Computed properties of Y2BiTe (Imma)

Y2BiTe was derived from Y2BiTe (R-3m) by rearranging the Te and Bi atoms into a pattern of space group Imma.

How was it computed?
VASP relaxed the cell in r2SCAN, with PBE PAW potentials (Y_sv, Te, Bi_d), a 450 eV cutoff, Gaussian smearing of 0.1 eV. A copy was also relaxed with PBEsol (VASP) and the machine-learned potential SevenNet-0.

Computing times, on virtual CPUs of a shared AMD EPYC server
Method | k-points | One run
r2SCAN (VASP) | 5×5×5 | 3.8 min on 16 CPUs
PBEsol (VASP) | 5×5×5 | 2.6 min on 12 CPUs
TM (VASP) | 5×5×5 | 5.7 min on 12 CPUs
SevenNet-0 | n/a | under 1 s on 1 CPU
One run is the wall time to compute the 16-atom cell from scratch, at fixed geometry with those k-points, plus any analysis of its bands, orbitals and charges, which differs between methods.

The density of states is a broadened average over interpolated bands, and can be 20% or more from the value at the Fermi level itself. The k-mesh alone can make changes of about 3% in the density of states, so its trend here is hardly resolved.

Where are the atoms?
Orthorhombic, Imma (No. 74), with a = 8.837 Å, b = 12.494 Å, c = 8.825 Å
Y 4e (0, 1/4, 0.503), 8g (1/4, 0.0011, 3/4), 4e (0, 3/4, 0.002)
Te 4c (1/4, 1/4, 1/4), 4a (0, 0, 0)
Bi 4b (0, 0, 1/2), 4d (1/4, 1/4, 3/4)

What does the calculation predict?
Method | Formation energy (eV/atom) | Volume per atom (Å³) | Bulk modulus (GPa) | Density of states within 0.4 eV of E_F (states/eV per atom)
r2SCAN | −1.366 | 30.45 | n/a | 0.40
PBEsol | −1.189 | 29.25 | n/a | 0.41
SevenNet-0 | −1.156 | 30.60 | 56 | n/a

It has no band gap in r2SCAN, and the states at the Fermi level are mainly Y d.

What is known of its stability?
At 0 K, SevenNet-0 finds it unstable, with imaginary vibration at the zone centre (down to 49i cm⁻¹).